Crystal record: La2Mn7As4 (Pmn21)

The starting structure is that of Ca2Ni7P4 (Pmn21), with Ni replaced by Mn, Ca replaced by La, and P replaced by As.

VASP relaxed the atoms and the lattice in PBE, with PBE PAW potentials (Mn_pv, As, La), a 520 eV cutoff, Gaussian smearing of 0.1 eV and 7×3×3 k-points along the computed cell's own vectors. The spins are collinear and spin–orbit coupling is left out, so no moment has an orbital part. An atom's moment is the part within a sphere round it, so the atoms' moments needn't add up to the cell's. In a test, such moments on V to Ni lay typically 0.2 to 0.4 μB from measured ordered moments. In a test, a search of spin orders like the one below ended with antiparallel spins for three in four known antiferromagnets, and with parallel ones for seven in eight ferromagnets.

Computing times, on virtual CPUs of a shared server
Method | k-points | Work | Runs | Total CPU time
PBE (VASP) | 7×3×3 | 1 cell of 26 atoms, relaxed | 5 | 13 h
A total includes any relaxation, mostly from another method's geometry, and further runs for band edges, spin states, other properties or references, whose cells and meshes can differ.

The PBE formation energy is against the pure elements, each relaxed by the same method, and has no fitted corrections. In a test on known compounds, such values lay typically 0.05 eV per atom from measured enthalpies, and over 0.18 in one case of ten. It doesn't show whether the crystal is stable against other compounds.

Property | Method and value
Net spin moment of the 26-atom cell | PBE gives 31.43 μB
Formation energy | PBE gives −0.400 eV/atom
Volume | PBE gives 16.69 Å³ per atom

In PBE the state given has parallel spins, and no gap or one of under 0.1 eV. Its spins started with sizes of 4 μB on Mn. The crystal was first relaxed from a start with parallel spins, and two other patterns of signs were then tried at that geometry. The first state is the one given. The nearest other had antiparallel spins that don't cancel, with a net moment of 26.28 μB for this cell, and lay within 1 meV per atom of Mn of it, above or below. So small a difference leaves the true order open. The relaxation kept the symmetry of the atoms and their starting spins. Any distortions of under 0.02 Å were then averaged out.

The crystal is orthorhombic (Pmn21). Its 26-atom cell in fractional coordinates:
a, b, c = 3.869, 9.968, 11.249 Å; α, β, γ = 90°, 90°, 90°
Mn 0 0.0643 0.6881
Mn 0.5 0.9357 0.1881
Mn 0 0.7449 0.498
Mn 0.5 0.2551 0.998
Mn 0 0.0921 0.0971
Mn 0.5 0.9079 0.5971
Mn 0 0.759 0.2737
Mn 0.5 0.241 0.7737
Mn 0 0.3111 0.6165
Mn 0.5 0.6889 0.1165
Mn 0 0.6609 0.9284
Mn 0.5 0.3391 0.4284
Mn 0 0.3976 0.8629
Mn 0.5 0.6024 0.3629
As 0 0.1595 0.8903
As 0.5 0.8405 0.3903
As 0 0.8444 0.0782
As 0.5 0.1556 0.5782
As 0 0.813 0.7066
As 0.5 0.187 0.2066
As 0 0.4939 0.4682
As 0.5 0.5061 0.9682
La 0 0.0716 0.3905
La 0.5 0.9284 0.8905
La 0 0.4367 0.1856
La 0.5 0.5633 0.6856

Spin moments in μB, in the same order of atoms:
PBE: 2.00 2.00 2.12 2.12 2.01 2.01 2.00 2.00 2.43 2.43 2.94 2.94 2.60 2.60 −0.08 −0.08 −0.09 −0.09 −0.06 −0.06 −0.08 −0.08 −0.08 −0.08 −0.12 −0.12